RbNiSe2 (I-4m2)

RbNiSe2 was built from RbMnSe2 (I-4m2) by replacing Mn by Ni.

How was it computed?
Structure relaxed by r2SCAN in our DFT code. Relaxed separately: the hybrid HSE06 (our DFT code) and PBEsol (our DFT code).

Computing times, on virtual CPUs of a shared Intel Xeon server
Method | k-points | One run
r2SCAN (our DFT code) | 9×9×9 | 3.2 min on 1 CPU
PBEsol (our DFT code) | 9×9×9 | 2.4 min on 1 CPU
r2SCAN+rVV10 (our DFT code) | 9×9×9 | 1.7 min on 1 CPU
OFR2 (VASP) | 9×9×9 | not given
HSE06 (our DFT code) | 7×7×7 | 2.3 min on 4 CPUs
PBEsol+DMFT (w2dynamics) | 10×10×10 | not given
One run is the wall time to compute the 4-atom cell from scratch, at fixed geometry with those k-points, plus any analysis of its bands, orbitals and charges, which differs between methods. DMFT's k-points and times are for primitive cells, which can have fewer atoms, and one run covers its bands and all the iterations of its loop.

A machine-learned potential finds that this structure, once disturbed, distorts and gains at least 61 meV per atom. The properties listed below are for a state with no moment on Ni. HSE06 tends to make a metal's bands too wide and its moments too large, so a GGA is often nearer to measurement. The density of states is a broadened average over interpolated bands, and can be 20% or more from the value at the Fermi level itself.

Where are the atoms?
The crystal is tetragonal (I-4m2). Its primitive cell in JSON:
{"lattice_angstrom": [[-4.0776, 0.0, 0.0], [0.0, 4.0776, 0.0], [2.0388, -2.0388, -6.1363]], "species": ["Ni", "Se", "Se", "Rb"], "fractional": [[0.25, 0.75, 0.5], [0.6676, 0.6676, 0.3351], [0.3324, 0.3324, 0.6649], [0.0, 0.0, 0.0]]}

What does the calculation predict?
Formation energy (eV/atom): r2SCAN gives −0.624, HSE06 gives −0.510, PBEsol gives −0.515
Volume per atom (Å³): r2SCAN gives 25.51, HSE06 gives 26.16, PBEsol gives 24.53
Bulk modulus (GPa): HSE06 gives 32, PBEsol gives 35
Density of states at E_F (states/eV per atom): r2SCAN gives 0.68, HSE06 gives 0.48, PBEsol gives 0.72
Shear modulus (GPa): HSE06 gives 19, PBEsol gives 22
Debye temperature from elasticity (K): HSE06 gives 220, PBEsol gives 237

It has no band gap in r2SCAN, and the states at the Fermi level are mainly Se p and Ni d. It has none in HSE06 either. Dynamical mean-field theory (PBEsol+DMFT in w2dynamics; U = 8.5 eV and J = 0.93 eV on Ni d; a static U of 3 eV on Se p) describes the paramagnet at 600 K. Such results depend on U and J, and some true Mott insulators stay metals. The paramagnet is a Fermi liquid. It has a mass enhancement of 1.2 and no large unscreened d moment.

What is known of its stability?
At 0 K, r2SCAN finds no imaginary vibration at the zone centre, though the machine-learned potential PET-OMat-S finds it unstable, with imaginary vibration in a supercell of 32 atoms (down to 55i cm⁻¹).